Relaxed structures: BaTi2O5

Biaxial strain was applied to BaTi2O5 in the (001) plane. Positive strain is tensile. The atoms and the rest of the lattice relaxed, so that the only stress is the imposed one.

BaTi2O5 (C2/m), relaxed in PBE (VASP):
{"group": "C2/m", "cell": {"a": 17.035, "b": 3.906, "c": 9.663, "beta": 102.86}, "sites": [["Ba", "2d", 0, 0.5, 0.5], ["Ba", "4i", 0.1321, 0.5, 0.9881], ["O", "2a", 0, 0, 0], ["O", "4i", 0.0332, 0.5, 0.2067], ["O", "4i", 0.058, 0, 0.7093], ["O", "4i", 0.1067, 0, 0.4231], ["O", "4i", 0.152, 0, 0.1872], ["O", "4i", 0.1757, 0.5, 0.663], ["O", "4i", 0.21, 0, 0.8797], ["O", "4i", 0.2356, 0.5, 0.3996], ["Ti", "4i", 0.0376, 0, 0.2086], ["Ti", "4i", 0.1671, 0, 0.699], ["Ti", "4i", 0.2048, 0, 0.3734]]}

BaTi2O5 (C2/m), -3% biaxial strain in the (001) plane, relaxed in PBE (VASP):
{"group": "C2/m", "cell": {"a": 16.524, "b": 3.788, "c": 10.115, "beta": 102.28}, "sites": [["Ba", "2d", 0, 0.5, 0.5], ["Ba", "4i", 0.1318, 0.5, 0.9956], ["O", "2a", 0, 0, 0], ["O", "4i", 0.029, 0.5, 0.197], ["O", "4i", 0.0576, 0, 0.7055], ["O", "4i", 0.1012, 0, 0.4147], ["O", "4i", 0.1542, 0, 0.1948], ["O", "4i", 0.1748, 0.5, 0.6617], ["O", "4i", 0.2093, 0, 0.8814], ["O", "4i", 0.2366, 0.5, 0.4041], ["Ti", "4i", 0.037, 0, 0.2058], ["Ti", "4i", 0.1686, 0, 0.7078], ["Ti", "4i", 0.2031, 0, 0.3766]]}

BaTi2O5 (C2/m), -1.5% biaxial strain in the (001) plane, relaxed in PBE (VASP):
{"group": "C2/m", "cell": {"a": 16.779, "b": 3.847, "c": 9.868, "beta": 102.5}, "sites": [["Ba", "2d", 0, 0.5, 0.5], ["Ba", "4i", 0.1319, 0.5, 0.9913], ["O", "2a", 0, 0, 0], ["O", "4i", 0.0317, 0.5, 0.2023], ["O", "4i", 0.058, 0, 0.7083], ["O", "4i", 0.1038, 0, 0.4192], ["O", "4i", 0.1532, 0, 0.1907], ["O", "4i", 0.1752, 0.5, 0.6623], ["O", "4i", 0.2101, 0, 0.8805], ["O", "4i", 0.2359, 0.5, 0.4017], ["Ti", "4i", 0.0373, 0, 0.2068], ["Ti", "4i", 0.1679, 0, 0.7033], ["Ti", "4i", 0.2038, 0, 0.3749]]}

BaTi2O5 (C2/m), +1.5% biaxial strain in the (001) plane, relaxed in PBE (VASP):
{"group": "C2/m", "cell": {"a": 17.291, "b": 3.964, "c": 9.49, "beta": 103.32}, "sites": [["Ba", "2d", 0, 0.5, 0.5], ["Ba", "4i", 0.1322, 0.5, 0.9858], ["O", "2a", 0, 0, 0], ["O", "4i", 0.034, 0.5, 0.2104], ["O", "4i", 0.0578, 0, 0.7093], ["O", "4i", 0.1095, 0, 0.426], ["O", "4i", 0.1508, 0, 0.1842], ["O", "4i", 0.1763, 0.5, 0.6636], ["O", "4i", 0.2093, 0, 0.8793], ["O", "4i", 0.2357, 0.5, 0.3975], ["Ti", "4i", 0.0379, 0, 0.2107], ["Ti", "4i", 0.1662, 0, 0.6952], ["Ti", "4i", 0.2061, 0, 0.3717]]}

BaTi2O5 (C2/m), +3% biaxial strain in the (001) plane, relaxed in PBE (VASP):
{"group": "C2/m", "cell": {"a": 17.546, "b": 4.023, "c": 9.343, "beta": 103.85}, "sites": [["Ba", "2d", 0, 0.5, 0.5], ["Ba", "4i", 0.1322, 0.5, 0.9842], ["O", "2a", 0, 0, 0], ["O", "4i", 0.0343, 0.5, 0.2134], ["O", "4i", 0.0575, 0, 0.7086], ["O", "4i", 0.1119, 0, 0.428], ["O", "4i", 0.1497, 0, 0.1816], ["O", "4i", 0.1771, 0.5, 0.6642], ["O", "4i", 0.2084, 0, 0.8794], ["O", "4i", 0.236, 0.5, 0.3954], ["Ti", "4i", 0.0381, 0, 0.2129], ["Ti", "4i", 0.1655, 0, 0.6919], ["Ti", "4i", 0.2076, 0, 0.37]]}

BaTi2O5 (C2/m), +3% biaxial strain in the (001) plane, other dimensions held, relaxed in PBE (VASP):
{"group": "C2/m", "cell": {"a": 17.546, "b": 4.023, "c": 9.677, "beta": 103.23}, "sites": [["Ba", "2d", 0, 0.5, 0.5], ["Ba", "4i", 0.133, 0.5, 0.9909], ["O", "2a", 0, 0, 0], ["O", "4i", 0.033, 0.5, 0.2089], ["O", "4i", 0.0577, 0, 0.7075], ["O", "4i", 0.1095, 0, 0.4222], ["O", "4i", 0.1499, 0, 0.1869], ["O", "4i", 0.1775, 0.5, 0.6653], ["O", "4i", 0.2073, 0, 0.8782], ["O", "4i", 0.2373, 0.5, 0.3978], ["Ti", "4i", 0.0371, 0, 0.2101], ["Ti", "4i", 0.1662, 0, 0.697], ["Ti", "4i", 0.2057, 0, 0.3719]]}
